Relaxed structures: V4Mo5

Films of V4Mo5 with (110) faces were cut to different thicknesses. Each has the bulk's composition, and bare surfaces. Indices refer to the conventional cell of the ordered crystal (C2/m). On the cubic axes of the simpler crystal in which V and Mo aren't told apart, (110) is of the type {211}. The in-plane lattice was held at the bulk's, and all atoms relaxed.

The (110) surface of V4Mo5 (C2/m), 3.7 Å film, relaxed in r2SCAN:
9
Lattice="5.1314 0.0032 0 -0.9282 6.786 0 0 0 15.492" pbc="T T F"
Mo 0.926 1.4 6.643
Mo 2.288 3.737 6.654
V 3.721 5.927 6.718
Mo 3.313 1.126 7.746
V -0.445 3.366 7.712
V 1.011 5.668 7.78
Mo 0.568 0.848 8.849
V 1.976 3.111 8.774
Mo 3.409 5.3 8.838

The (110) surface of V4Mo5 (C2/m), 3.7 Å film, relaxed in PBEsol:
9
Lattice="5.0883 0.0023 0 -0.9216 6.7432 0 0 0 15.492" pbc="T T F"
Mo 0.92 1.41 6.644
Mo 2.266 3.708 6.668
V 3.71 5.9 6.716
Mo 3.285 1.118 7.746
V -0.441 3.338 7.716
V 1.001 5.639 7.776
Mo 0.561 0.824 8.848
V 1.938 3.079 8.776
Mo 3.383 5.271 8.824

The (110) surface of V4Mo5 (C2/m), 7.4 Å film, relaxed in r2SCAN:
18
Lattice="5.1314 0.0032 0 -0.9282 6.786 0 0 0 19.2164" pbc="T T F"
Mo 0.949 1.442 6.626
Mo 2.301 3.744 6.637
V 3.713 5.939 6.683
Mo 3.304 1.123 7.693
V -0.446 3.374 7.713
V 1.021 5.624 7.744
V 1.94 3.024 8.949
Mo 0.551 0.765 8.972
Mo 3.338 5.277 8.978
Mo 4.256 2.609 10.245
Mo 0.541 4.883 10.238
V 2.867 0.35 10.267
Mo 1.503 2.251 11.523
V 2.858 4.536 11.472
V -0.806 6.783 11.504
V 0.166 4.221 12.533
Mo 3.859 1.932 12.591
Mo 1.578 6.416 12.579

The (110) surface of V4Mo5 (C2/m), 7.4 Å film, relaxed in PBEsol:
18
Lattice="5.0883 0.0023 0 -0.9216 6.7432 0 0 0 19.2164" pbc="T T F"
Mo 0.946 1.439 6.643
Mo 2.29 3.716 6.658
V 3.695 5.905 6.697
Mo 3.281 1.112 7.703
V -0.435 3.352 7.726
V 1.009 5.585 7.755
Mo 0.549 0.755 8.984
V 1.921 3 8.958
Mo 3.308 5.242 8.984
Mo 4.217 2.597 10.232
Mo 0.537 4.853 10.232
V 2.846 0.351 10.258
Mo 1.486 2.24 11.513
V 2.835 4.51 11.462
V -0.808 6.741 11.491
V 0.15 4.19 12.52
Mo 3.821 1.913 12.573
Mo 1.554 6.379 12.558

The (110) surface of V4Mo5 (C2/m), 11.2 Å film, relaxed in r2SCAN:
27
Lattice="5.1314 0.0032 0 -0.9282 6.786 0 0 0 22.9407" pbc="T T F"
Mo 0.933 1.439 6.617
Mo 2.289 3.745 6.636
V 3.705 5.923 6.676
Mo 3.289 1.115 7.679
V 4.667 3.367 7.701
V 1.008 5.622 7.74
V 1.936 3.026 8.935
Mo 0.534 0.757 8.956
Mo 3.332 5.274 8.98
V 2.856 0.365 10.225
Mo 4.279 2.618 10.222
Mo 0.536 4.889 10.226
V 2.864 4.526 11.443
Mo 1.494 2.248 11.47
V -0.804 6.756 11.498
Mo 3.841 1.881 12.719
V 0.133 4.131 12.716
Mo 1.524 6.393 12.715
V 1.053 1.471 14.005
Mo 2.455 3.74 13.985
Mo 3.86 6.012 13.961
V 3.453 1.133 15.24
V 1.053 5.661 15.201
Mo -0.3 3.382 15.261
Mo 0.7 0.752 16.305
Mo 2.056 3.057 16.324
V 3.487 5.363 16.265

The (110) surface of V4Mo5 (C2/m), 11.2 Å film, relaxed in PBEsol:
27
Lattice="5.0883 0.0023 0 -0.9216 6.7432 0 0 0 22.9407" pbc="T T F"
Mo 0.935 1.433 6.646
Mo 2.287 3.716 6.666
V 3.688 5.89 6.698
Mo 3.273 1.106 7.703
V -0.448 3.344 7.724
V 1.002 5.584 7.758
Mo 0.538 0.747 8.979
V 1.923 3.003 8.955
Mo 3.305 5.238 8.997
V 2.839 0.362 10.232
Mo 4.243 2.602 10.226
Mo 0.536 4.858 10.233
V 2.844 4.497 11.446
Mo 1.481 2.234 11.47
V -0.803 6.713 11.494
Mo 3.809 1.868 12.714
V 0.124 4.106 12.709
Mo 1.505 6.353 12.708
Mo 3.824 5.975 13.944
V 1.04 1.465 13.985
Mo 2.425 3.721 13.962
V 3.411 1.124 15.217
Mo -0.31 3.362 15.238
V 1.039 5.627 15.183
V 3.441 5.323 16.242
Mo 0.676 0.752 16.274
Mo 2.028 3.035 16.294

The (110) surface of V4Mo5 (C2/m), 14.9 Å film, relaxed in r2SCAN:
36
Lattice="5.1314 0.0032 0 -0.9282 6.786 0 0 0 26.6651" pbc="T T F"
Mo 0.932 1.44 6.601
Mo 2.287 3.747 6.621
V 3.708 5.934 6.656
Mo 3.288 1.124 7.675
V 4.665 3.378 7.694
V 1.007 5.627 7.728
Mo 0.531 0.761 8.939
V 1.932 3.034 8.917
Mo 3.328 5.28 8.961
V 2.857 0.366 10.206
Mo 4.274 2.627 10.206
Mo 0.533 4.896 10.214
V 2.861 4.524 11.438
Mo 1.489 2.248 11.455
V -0.811 6.761 11.48
Mo 3.832 1.876 12.705
V 0.131 4.139 12.71
Mo 1.518 6.395 12.718
Mo 3.856 6.013 13.947
V 1.039 1.48 13.955
Mo 2.469 3.746 13.96
V 3.441 1.098 15.227
Mo -0.319 3.371 15.21
V 1.054 5.644 15.185
Mo 0.638 0.723 16.451
Mo 2.028 2.995 16.459
V 3.445 5.256 16.459
Mo 2.973 0.343 17.705
V 4.37 2.588 17.748
Mo 0.639 4.858 17.726
V -0.764 6.778 18.937
V 1.637 2.245 18.971
Mo 3.014 4.499 18.991
Mo 4.015 1.876 20.044
V 1.666 6.474 20.009
Mo 0.238 4.179 20.065

The (110) surface of V4Mo5 (C2/m), 14.9 Å film, relaxed in PBEsol:
36
Lattice="5.0883 0.0023 0 -0.9216 6.7432 0 0 0 26.6651" pbc="T T F"
Mo 0.943 1.434 6.641
Mo 2.293 3.717 6.662
V 3.698 5.899 6.69
Mo 3.279 1.112 7.707
V -0.441 3.352 7.728
V 1.009 5.588 7.757
V 1.926 3.009 8.947
Mo 0.543 0.749 8.972
Mo 3.31 5.242 8.988
V 2.846 0.361 10.224
Mo 4.244 2.609 10.222
Mo 0.54 4.863 10.233
Mo 1.483 2.234 11.466
V 2.847 4.496 11.451
V -0.803 6.718 11.489
Mo 3.805 1.862 12.712
V 0.128 4.112 12.713
Mo 1.503 6.353 12.721
Mo 3.823 5.976 13.944
V 1.031 1.472 13.952
Mo 2.442 3.724 13.953
V 3.401 1.09 15.214
Mo -0.324 3.35 15.199
V 1.041 5.608 15.176
Mo 0.62 0.72 16.432
Mo 2.003 2.977 16.443
V 3.402 5.224 16.441
Mo 2.938 0.344 17.677
V 4.322 2.577 17.718
Mo 0.617 4.834 17.693
V 1.6 2.231 18.937
V -0.771 6.739 18.908
Mo 2.968 4.473 18.958
Mo 3.955 1.868 20.003
Mo 0.217 4.15 20.024
V 1.628 6.43 19.975
